Relaxed structures: Hf2ZrTiO8

In Hf2ZrTiO8, every Ti atom was replaced by Si, Ge or Sn. Each began in the structure of Hf2ZrTiO8, and the atoms and the lattice relaxed within its symmetry.

Hf2ZrSiO8 (Pm), relaxed in PBEsol (VASP):
{"group": "Pm", "cell": {"a": 5.365, "b": 3.507, "c": 7.113, "beta": 101.74}, "sites": [["Hf", "1a", 0.0086, 0, 0.0286], ["Hf", "1b", 0.4877, 0.5, 0.7222], ["O", "1a", 0.3096, 0, 0.7086], ["O", "1a", 0.3408, 0, 0.225], ["O", "1a", 0.8321, 0, 0.7324], ["O", "1a", 0.859, 0, 0.3], ["O", "1b", 0.0893, 0.5, 0.5455], ["O", "1b", 0.2011, 0.5, 0.9804], ["O", "1b", 0.6024, 0.5, 0.4908], ["O", "1b", 0.7324, 0.5, 0.9965], ["Si", "1a", 0.002, 0, 0.5515], ["Zr", "1b", 0.5349, 0.5, 0.2184]]}

Hf2ZrGeO8 (Pm), relaxed in PBEsol (VASP):
{"group": "Pm", "cell": {"a": 5.403, "b": 3.481, "c": 7.257, "beta": 101.43}, "sites": [["Ge", "1a", 0.9923, 0, 0.5427], ["Hf", "1a", 0.9998, 0, 0.0344], ["Hf", "1b", 0.5065, 0.5, 0.7158], ["O", "1a", 0.3261, 0, 0.7282], ["O", "1a", 0.3293, 0, 0.2354], ["O", "1a", 0.8271, 0, 0.7409], ["O", "1a", 0.8381, 0, 0.28], ["O", "1b", 0.1248, 0.5, 0.5299], ["O", "1b", 0.1839, 0.5, 0.9939], ["O", "1b", 0.6375, 0.5, 0.4888], ["O", "1b", 0.7121, 0.5, 0.9942], ["Zr", "1b", 0.5225, 0.5, 0.2158]]}

Hf2ZrSnO8 (Pm), relaxed in PBEsol (VASP):
{"group": "Pm", "cell": {"a": 5.417, "b": 3.449, "c": 7.589, "beta": 102.79}, "sites": [["Hf", "1a", 0.9834, 0, 0.0383], ["Hf", "1b", 0.5211, 0.5, 0.7143], ["O", "1a", 0.3232, 0, 0.2406], ["O", "1a", 0.3383, 0, 0.7435], ["O", "1a", 0.8133, 0, 0.2577], ["O", "1a", 0.8187, 0, 0.758], ["O", "1b", 0.1699, 0.5, 0.0056], ["O", "1b", 0.1705, 0.5, 0.51], ["O", "1b", 0.679, 0.5, 0.4927], ["O", "1b", 0.6901, 0.5, 0.9932], ["Sn", "1a", 0.978, 0, 0.5357], ["Zr", "1b", 0.5145, 0.5, 0.2102]]}

Hf2ZrSiO8 (Pm), held on the lattice of Hf2ZrTiO8, relaxed in PBEsol (VASP):
{"group": "Pm", "cell": {"a": 5.323, "b": 3.393, "c": 7.572, "beta": 104.54}, "sites": [["Hf", "1a", 0.0161, 0, 0.0155], ["Hf", "1b", 0.5044, 0.5, 0.7141], ["O", "1a", 0.3134, 0, 0.7169], ["O", "1a", 0.3317, 0, 0.2228], ["O", "1a", 0.83, 0, 0.7281], ["O", "1a", 0.8477, 0, 0.3155], ["O", "1b", 0.0811, 0.5, 0.552], ["O", "1b", 0.2153, 0.5, 0.9759], ["O", "1b", 0.5727, 0.5, 0.4821], ["O", "1b", 0.7403, 0.5, 0.9985], ["Si", "1a", 0.9965, 0, 0.5556], ["Zr", "1b", 0.5508, 0.5, 0.223]]}
